Relaxed structures: In3GaN4

In In3GaN4, every In atom was replaced by Al or Sc. Each began in the structure of In3GaN4, and the atoms and the lattice relaxed within its symmetry.

In3GaN4 (Pm), relaxed in rev-vdW-DF2 (CP2K):
{"group": "Pm", "cell": {"a": 5.673, "b": 3.484, "c": 6.07, "beta": 90.08}, "sites": [["Ga", "1b", 0.4979, 0.5, 0.1635], ["In", "1a", 0.4986, 0, 0.6647], ["In", "1a", 0.9987, 0, 0.3279], ["In", "1b", 0.9981, 0.5, 0.8418], ["N", "1a", 0.1153, 0, 0.6655], ["N", "1a", 0.6086, 0, 0.3122], ["N", "1b", 0.1498, 0.5, 0.1693], ["N", "1b", 0.6131, 0.5, 0.8551]]}

Al3GaN4 (Pm), relaxed in rev-vdW-DF2 (CP2K):
{"group": "Pm", "cell": {"a": 5.086, "b": 3.147, "c": 5.447, "beta": 90.0}, "sites": [["Al", "1a", 0.0001, 0, 0.3343], ["Al", "1a", 0.499, 0, 0.668], ["Al", "1b", 0, 0.5, 0.8303], ["Ga", "1b", 0.4994, 0.5, 0.168], ["N", "1a", 0.1227, 0, 0.6662], ["N", "1a", 0.6264, 0, 0.3428], ["N", "1b", 0.1089, 0.5, 0.1654], ["N", "1b", 0.6235, 0.5, 0.8248]]}

Sc3GaN4 (Pm), relaxed in rev-vdW-DF2 (CP2K):
{"group": "Pm", "cell": {"a": 4.511, "b": 3.615, "c": 6.343, "beta": 90.02}, "sites": [["Ga", "1b", 0.5485, 0.5, 0.1646], ["N", "1a", 0.0613, 0, 0.6655], ["N", "1a", 0.5629, 0, 0.3255], ["N", "1b", 0.0697, 0.5, 0.1666], ["N", "1b", 0.5622, 0.5, 0.8429], ["Sc", "1a", 0.0574, 0, 0.3278], ["Sc", "1a", 0.5594, 0, 0.6663], ["Sc", "1b", 0.0587, 0.5, 0.8408]]}

Sc3GaN4 (Pm), held on the lattice of In3GaN4, relaxed in PBE (VASP):
{"group": "Pm", "cell": {"a": 5.658, "b": 3.484, "c": 6.064, "beta": 90.06}, "sites": [["Ga", "1b", 0.4977, 0.5, 0.164], ["N", "1a", 0.1134, 0, 0.6666], ["N", "1a", 0.6139, 0, 0.3237], ["N", "1b", 0.1345, 0.5, 0.1668], ["N", "1b", 0.6128, 0.5, 0.843], ["Sc", "1a", 0.0076, 0, 0.3297], ["Sc", "1a", 0.4983, 0, 0.6684], ["Sc", "1b", 0.0018, 0.5, 0.8378]]}

Sc3GaN4 (Pm), held on the lattice of In3GaN4, relaxed in rev-vdW-DF2 (CP2K):
{"group": "Pm", "cell": {"a": 5.673, "b": 3.484, "c": 6.07, "beta": 90.08}, "sites": [["Ga", "1b", 0.4986, 0.5, 0.163], ["N", "1a", 0.114, 0, 0.6671], ["N", "1a", 0.615, 0, 0.3251], ["N", "1b", 0.1325, 0.5, 0.167], ["N", "1b", 0.6135, 0.5, 0.8414], ["Sc", "1a", 0.007, 0, 0.3303], ["Sc", "1a", 0.4979, 0, 0.6682], ["Sc", "1b", 0.0016, 0.5, 0.8378]]}
